Crystal record: Fe2As3O10 (P21/m)

The starting structure is that of Co2P3O10 (P21/m), with Co replaced by Fe, and P replaced by As.

Method
VASP relaxed the atoms and the lattice in PBE+U, with PBE PAW potentials (O, Fe_pv, As), a 520 eV cutoff, Gaussian smearing of 0.05 eV, U = 5.3 eV on Fe d and 5×3×3 k-points along the computed cell's own vectors. r2SCAN was run once at that geometry, with no U, from the same starting spins. The spins are collinear and spin–orbit coupling is left out, so no moment has an orbital part. An atom's moment is the part within a sphere round it, so the atoms' moments needn't add up to the cell's. In a test, such moments on V to Ni lay typically 0.2 to 0.4 μB from measured ordered moments. In a test, a search of spin orders like the one below ended with antiparallel spins for three in four known antiferromagnets, and with parallel ones for seven in eight ferromagnets.

Computing times, on virtual CPUs of a shared server
Method | k-points | Work | Runs | Total CPU time
PBE+U (VASP) | 5×3×3 | 1 cell of 30 atoms, relaxed | 8 | 11 h
r2SCAN (VASP) | 5×3×3 | 1 cell of 30 atoms, fixed geometry | 1 | 94 min
A total includes any relaxation, mostly from another method's geometry, and further runs for band edges, spin states, other properties or references, whose cells and meshes can differ.

A machine-learned potential finds that the relaxed structure, once disturbed, distorts and gains about 8 meV per atom or more. The PBE+U formation energy is against the pure elements, each relaxed by the same method but with no U on Fe. It includes the fitted corrections of Wang et al. (2021) that the Materials Project uses: −0.687 eV for each O and −2.256 eV for each Fe. In a test on known compounds, such values lay typically 0.05 eV per atom from measured enthalpies, and over 0.18 in one case of ten. It doesn't show whether the crystal is stable against other compounds.

Structure
The crystal is monoclinic (P21/m). Its 30-atom cell in fractional coordinates:
a, b, c = 4.978, 8.808, 9.456 Å; α, β, γ = 90°, 98.5°, 90°
O 0.624 0.75 0.7219
O 0.793 0.5866 0.5071
O 0.207 0.4134 0.4929
O 0.7153 0.4121 0.8135
O 0.7112 0.25 0.5485
O 0.5437 0.75 0.9841
O 0.7788 0.75 0.2558
O 0.2847 0.5879 0.1865
O 0.17 0.9142 0.789
O 0.2888 0.75 0.4515
O 0.83 0.4142 0.211
O 0.4563 0.25 0.0159
O 0.207 0.0866 0.4929
O 0.376 0.25 0.2781
O 0.793 0.9134 0.5071
O 0.17 0.5858 0.789
O 0.2212 0.25 0.7442
O 0.7153 0.0879 0.8135
O 0.2847 0.9121 0.1865
O 0.83 0.0858 0.211
Fe 0.0351 0.9274 0.3337
Fe 0.9649 0.0726 0.6663
Fe 0.0351 0.5726 0.3337
Fe 0.9649 0.4274 0.6663
As 0.6629 0.25 0.185
As 0.4524 0.75 0.1593
As 0.3371 0.75 0.815
As 0.619 0.75 0.5349
As 0.381 0.25 0.4651
As 0.5476 0.25 0.8407

Spin moments in μB, in the same order of atoms:
PBE+U: 0.00 0.00 0.00 −0.06 −0.05 0.00 0.08 0.06 −0.06 0.05 0.06 0.00 0.00 0.00 0.00 −0.06 −0.08 −0.06 0.06 0.06 4.09 −4.09 4.09 −4.09 0.02 0.02 −0.02 0.00 0.00 −0.02
r2SCAN: 0.00 0.00 0.00 −0.10 −0.07 0.00 0.11 0.10 −0.07 0.07 0.07 0.00 0.00 0.00 0.00 −0.07 −0.11 −0.10 0.10 0.07 3.96 −3.96 3.96 −3.96 0.03 0.02 −0.03 0.00 0.00 −0.02

Results
Net spin moment of the 30-atom cell: PBE+U gives 0.00 μB, r2SCAN gives 0.00 μB
Formation energy: PBE+U gives −1.639 eV/atom
Volume: PBE+U gives 13.67 Å³ per atom

In PBE+U the state given has antiparallel spins that cancel, and a gap at the computed k-points. Its spins started with sizes of 5 μB on Fe. The crystal was first relaxed from a start with parallel spins, and two other patterns of signs were then tried at that geometry. The lower lay 5 meV per atom of Fe below the first state, so it was relaxed in its turn and is the one given. The first had parallel spins, with a net moment of 18.00 μB for this cell. So small a difference leaves the true order open. The relaxation kept the symmetry of the atoms and their starting spins. Any distortions of under 0.02 Å were then averaged out.